Relaxed structures: InGaAlP3

Biaxial strain was applied to InGaAlP3 in the (0001) plane. Positive strain is tensile. Indices refer to the conventional cell of the ordered crystal (P3m1). The atoms and the rest of the lattice relaxed, so that the only stress is the imposed one.

InGaAlP3 (P3m1), +1% biaxial strain in the (0001) plane, relaxed in PBEsol (VASP):
{"group": "P3m1", "cell": {"a": 3.995, "c": 9.652}, "sites": [["Al", "1a", 0, 0, 0.3387], ["Ga", "1c", "2/3", "1/3", 0.6596], ["In", "1b", "1/3", "2/3", 0.0005], ["P", "1a", 0, 0, 0.5841], ["P", "1b", "1/3", "2/3", 0.2644], ["P", "1c", "2/3", "1/3", 0.9028]]}

InGaAlP3 (P3m1), +2% biaxial strain in the (0001) plane, relaxed in PBEsol (VASP):
{"group": "P3m1", "cell": {"a": 4.035, "c": 9.601}, "sites": [["Al", "1a", 0, 0, 0.3379], ["Ga", "1c", "2/3", "1/3", 0.6591], ["In", "1b", "1/3", "2/3", 0.9995], ["P", "1a", 0, 0, 0.5846], ["P", "1b", "1/3", "2/3", 0.2651], ["P", "1c", "2/3", "1/3", 0.9038]]}

InGaAlP3 (P3m1), +3% biaxial strain in the (0001) plane, relaxed in PBEsol (VASP):
{"group": "P3m1", "cell": {"a": 4.074, "c": 9.553}, "sites": [["Al", "1a", 0, 0, 0.3372], ["Ga", "1c", "2/3", "1/3", 0.6587], ["In", "1b", "1/3", "2/3", 0.9985], ["P", "1a", 0, 0, 0.5851], ["P", "1b", "1/3", "2/3", 0.2657], ["P", "1c", "2/3", "1/3", 0.9047]]}

InGaAlP3 (P3m1), +3% biaxial strain in the (0001) plane, other dimensions held, relaxed in PBEsol (VASP):
{"group": "P3m1", "cell": {"a": 4.074, "c": 9.704}, "sites": [["Al", "1a", 0, 0, 0.3382], ["Ga", "1c", "2/3", "1/3", 0.6597], ["In", "1b", "1/3", "2/3", 0.9992], ["P", "1a", 0, 0, 0.5843], ["P", "1b", "1/3", "2/3", 0.2646], ["P", "1c", "2/3", "1/3", 0.904]]}
